LaYCr2O6 (P4/mmm)

LaYCr2O6 was built from LaYTi2O6 (P4/mmm; itself made from LaTiO3 by substitution) by replacing Ti by Cr.

How was it computed?
VASP relaxed the cell in PBE, with PBE PAW potentials (O, Cr_pv, Y_sv, La), a 520 eV cutoff, Gaussian smearing of 0.1 eV. A copy was also relaxed with the machine-learned potential SevenNet-0.

Computing times, on virtual CPUs of a shared server
Method | k-points | One run
PBE (VASP) | 8×8×4 | 4.2 min on 4 CPUs
SevenNet-0 | n/a | under 1 s on 1 CPU
One run is the wall time to compute the 10-atom cell from scratch, at fixed geometry with those k-points, plus any analysis of its bands, orbitals and charges, which differs between methods.

A machine-learned potential finds that this structure, once disturbed, distorts and gains at least 185 meV per atom. Bulk LaYCr2O6 was computed with parallel spins. At its relaxed geometry under PBE, one antiparallel start ends about 215 meV per magnetic atom lower, so the moment, gap and stability given are not the ground state's.

Where are the atoms?
data_LaYCr2O6
_symmetry_space_group_name_H-M 'P4/mmm'
_symmetry_Int_Tables_number 123
_cell_length_a 3.86
_cell_length_b 3.86
_cell_length_c 7.715
_cell_angle_alpha 90
_cell_angle_beta 90
_cell_angle_gamma 90
loop_
_atom_site_label
_atom_site_fract_x
_atom_site_fract_y
_atom_site_fract_z
O1 0 0.5 0.2404
O2 0.5 0.5 0
O3 0.5 0.5 0.5
Cr1 0.5 0.5 0.2467
Y1 0 0 0
La1 0 0 0.5

What is known of its stability?
At 0 K, SevenNet-0 finds it unstable, with imaginary vibration at the zone centre (down to 155i cm⁻¹).

What does the calculation predict?
Property | Method and value
Band gap (eV) | PBE gives 0.32
Formation energy (eV/atom) | PBE gives −2.631
Spin moment per atom (μB) | PBE gives 0.60
Volume per atom (Å³) | PBE gives 11.49, SevenNet-0 gives 11.75
Bulk modulus (GPa) | SevenNet-0 gives 189
Harmonic-mean electron mass (m_e) | PBE gives 0.612

In PBE the valence edge is mainly Cr d; the conduction edge is mainly Cr d. Local-orbital LDA in the program CP2K disagrees on the band gap, giving 0.00 eV.